Relaxed structures: Sr2CuTeO6

In Sr2CuTeO6, every Sr atom was replaced by Ba or Pb. Each began in the structure of Sr2CuTeO6, and the atoms and the lattice relaxed within its symmetry.

Sr2CuTeO6 (I4/m), spin-polarized, relaxed in PBEsol:
{"group": "I4/m", "cell": {"a": 5.399, "c": 8.556}, "sites": [["Cu", "2a", 0, 0, 0], ["O", "4e", 0, 0, 0.2742], ["O", "8h", 0.193, 0.6943, 0.5], ["Sr", "4d", 0, 0.5, 0.25], ["Te", "2b", 0, 0, 0.5]]}

Sr2CuTeO6 (I4/m), spin-polarized, relaxed in r2SCAN+rVV10:
{"group": "I4/m", "cell": {"a": 5.404, "c": 8.496}, "sites": [["Cu", "2a", 0, 0, 0], ["O", "4e", 0, 0, 0.2745], ["O", "8h", 0.1968, 0.7012, 0.5], ["Sr", "4d", 0, 0.5, 0.25], ["Te", "2b", 0, 0, 0.5]]}

Pb2CuTeO6 (I4/m), spin-polarized, relaxed in r2SCAN+rVV10:
{"group": "I4/m", "cell": {"a": 5.4, "c": 8.763}, "sites": [["Cu", "2a", 0, 0, 0], ["O", "4e", 0, 0, 0.2799], ["O", "8h", 0.1958, 0.6993, 0.5], ["Pb", "4d", 0, 0.5, 0.25], ["Te", "2b", 0, 0, 0.5]]}

Ba2CuTeO6 (I4/m), held on the lattice of Sr2CuTeO6, spin-polarized, relaxed in PBEsol:
{"group": "I4/m", "cell": {"a": 5.399, "c": 8.556}, "sites": [["Ba", "4d", 0, 0.5, 0.25], ["Cu", "2a", 0, 0, 0], ["O", "4e", 0, 0, 0.2755], ["O", "8h", 0.2264, 0.2707, 0], ["Te", "2b", 0, 0, 0.5]]}
